Relaxed structures: MgZnO2

In MgZnO2, one O atom in 18 (site 5 of 6) was replaced by N or Cl. All runs used one cell of 36 atoms, in which the atoms and the lattice relaxed.

MgZnO2 (P3m1), relaxed in PBEsol (VASP):
{"group": "P3m1", "cell": {"a": 3.263, "c": 15.436}, "sites": [["Mg", "1a", 0, 0, 0.1642], ["Mg", "1a", 0, 0, 0.8317], ["Mg", "1b", "1/3", "2/3", 0.9979], ["O", "1a", 0, 0, 0.2931], ["O", "1a", 0, 0, 0.6291], ["O", "1a", 0, 0, 0.9602], ["O", "1b", "1/3", "2/3", 0.1262], ["O", "1b", "1/3", "2/3", 0.4616], ["O", "1b", "1/3", "2/3", 0.7963], ["Zn", "1a", 0, 0, 0.5], ["Zn", "1b", "1/3", "2/3", 0.3326], ["Zn", "1b", "1/3", "2/3", 0.6678]]}

N substituting for O (site 5 of 6) in MgZnO2 (P3m1), 1 in 18, spin-polarized, relaxed in PBEsol (VASP):
{"group": "P31m", "cell": {"a": 5.652, "c": 15.571}, "sites": [["Mg", "1a", 0, 0, 0.1626], ["Mg", "1a", 0, 0, 0.8263], ["Mg", "2b", "1/3", "2/3", 0.168], ["Mg", "2b", "1/3", "2/3", 0.8318], ["Mg", "3c", 0, 0.6582, 0.0013], ["N", "1a", 0, 0, 0.9581], ["O", "1a", 0, 0, 0.2914], ["O", "1a", 0, 0, 0.6289], ["O", "2b", "1/3", "2/3", 0.2951], ["O", "2b", "1/3", "2/3", 0.6265], ["O", "2b", "1/3", "2/3", 0.9601], ["O", "3c", 0, 0.6624, 0.1285], ["O", "3c", 0, 0.6629, 0.7934], ["O", "3c", 0, 0.6681, 0.461], ["Zn", "1a", 0, 0, 0.5012], ["Zn", "2b", "1/3", "2/3", 0.499], ["Zn", "3c", 0, 0.6642, 0.6666], ["Zn", "3c", 0, 0.6691, 0.3334]]}

Cl substituting for O (site 5 of 6) in MgZnO2 (P3m1), 1 in 18, relaxed in PBEsol (VASP):
{"group": "P31m", "cell": {"a": 5.744, "c": 15.607}, "sites": [["Cl", "1a", 0, 0, 0.952], ["Mg", "1a", 0, 0, 0.1672], ["Mg", "1a", 0, 0, 0.7826], ["Mg", "2b", "1/3", "2/3", 0.1752], ["Mg", "2b", "1/3", "2/3", 0.826], ["Mg", "3c", 0, 0.609, 0.0057], ["O", "1a", 0, 0, 0.2932], ["O", "1a", 0, 0, 0.644], ["O", "2b", "1/3", "2/3", 0.3], ["O", "2b", "1/3", "2/3", 0.6256], ["O", "2b", "1/3", "2/3", 0.9578], ["O", "3c", 0, 0.6587, 0.7919], ["O", "3c", 0, 0.6607, 0.1287], ["O", "3c", 0, 0.6727, 0.466], ["Zn", "1a", 0, 0, 0.5074], ["Zn", "2b", "1/3", "2/3", 0.4962], ["Zn", "3c", 0, 0.6491, 0.6605], ["Zn", "3c", 0, 0.6722, 0.3385]]}

Cl substituting for O (site 5 of 6) in MgZnO2 (P3m1), 1 in 18, relaxed in r2SCAN (VASP):
{"group": "P31m", "cell": {"a": 5.738, "c": 15.588}, "sites": [["Cl", "1a", 0, 0, 0.9529], ["Mg", "1a", 0, 0, 0.1667], ["Mg", "1a", 0, 0, 0.7832], ["Mg", "2b", "1/3", "2/3", 0.1744], ["Mg", "2b", "1/3", "2/3", 0.8268], ["Mg", "3c", 0, 0.6098, 0.0054], ["O", "1a", 0, 0, 0.292], ["O", "1a", 0, 0, 0.6456], ["O", "2b", "1/3", "2/3", 0.2987], ["O", "2b", "1/3", "2/3", 0.6259], ["O", "2b", "1/3", "2/3", 0.9585], ["O", "3c", 0, 0.6586, 0.793], ["O", "3c", 0, 0.6606, 0.1281], ["O", "3c", 0, 0.6728, 0.4656], ["Zn", "1a", 0, 0, 0.5073], ["Zn", "2b", "1/3", "2/3", 0.4963], ["Zn", "3c", 0, 0.6488, 0.661], ["Zn", "3c", 0, 0.6721, 0.3379]]}
